Relaxed structures: MgPb2

Films of MgPb2 with (11-20) faces were cut to different thicknesses. Each has the bulk's composition, and bare surfaces. The in-plane lattice was held at the bulk's, and all atoms relaxed.

MgPb2 (P-6m2), relaxed in PBEsol (Quantum ESPRESSO):
{"group": "P-6m2", "cell": {"a": 3.451, "c": 15.911}, "sites": [["Mg", "2i", "2/3", "1/3", 0.341], ["Pb", "1b", 0, 0, 0.5], ["Pb", "1e", "2/3", "1/3", 0], ["Pb", "2g", 0, 0, 0.1827]]}

The (11-20) surface of MgPb2 (P-6m2), 3.5 Å film, relaxed in PBEsol (Quantum ESPRESSO):
12
Lattice="15.9047 0 0 0 5.9796 0 0 0 14.736" pbc="T T F"
Pb 0 4.977 6.395
Pb 2.664 3.225 6.647
Pb 13.241 3.225 6.647
Pb 7.952 3.184 6.68
Mg 5.339 1.665 7.255
Mg 10.566 1.665 7.255
Mg 5.339 4.654 7.481
Mg 10.566 4.654 7.481
Pb 2.664 0.235 8.089
Pb 7.952 0.194 8.056
Pb 13.241 0.235 8.089
Pb 0 1.987 8.341

The (11-20) surface of MgPb2 (P-6m2), 5.2 Å film, relaxed in PBEsol (Quantum ESPRESSO):
18
Lattice="15.9047 0 0 0 5.9796 0 0 0 16.472" pbc="T T F"
Pb 2.839 2.807 6.649
Pb 13.065 2.807 6.649
Pb 0 0.546 6.652
Pb 7.952 2.848 6.662
Mg 5.361 4.489 6.713
Mg 10.544 4.489 6.713
Mg 5.396 1.636 8.236
Mg 10.508 1.636 8.236
Pb 0 3.47 8.236
Pb 2.822 5.707 8.236
Pb 7.952 5.666 8.236
Pb 13.083 5.707 8.236
Pb 0 0.546 9.82
Pb 2.839 2.807 9.823
Pb 7.952 2.848 9.81
Pb 13.065 2.807 9.823
Mg 5.361 4.489 9.759
Mg 10.544 4.489 9.759

The (11-20) surface of MgPb2 (P-6m2), 6.9 Å film, relaxed in PBEsol (Quantum ESPRESSO):
24
Lattice="15.9047 0 0 0 5.9796 0 0 0 18.208" pbc="T T F"
Pb 7.952 3.132 6.743
Pb 2.828 3.078 6.761
Pb 13.077 3.078 6.761
Pb 0 4.956 6.818
Mg 5.397 4.78 6.975
Mg 10.507 4.78 6.975
Mg 5.403 1.906 8.059
Mg 10.502 1.906 8.059
Pb 2.9 0.081 8.186
Pb 13.005 0.081 8.186
Pb 7.952 0.158 8.198
Pb 0 1.961 8.179
Pb 2.9 3.071 10.022
Pb 7.952 3.147 10.01
Pb 13.005 3.071 10.022
Pb 0 4.951 10.029
Mg 5.403 4.896 10.149
Mg 10.502 4.896 10.149
Mg 5.397 1.79 11.233
Mg 10.507 1.79 11.233
Pb 2.828 0.088 11.447
Pb 13.077 0.088 11.447
Pb 0 1.966 11.39
Pb 7.952 0.142 11.465
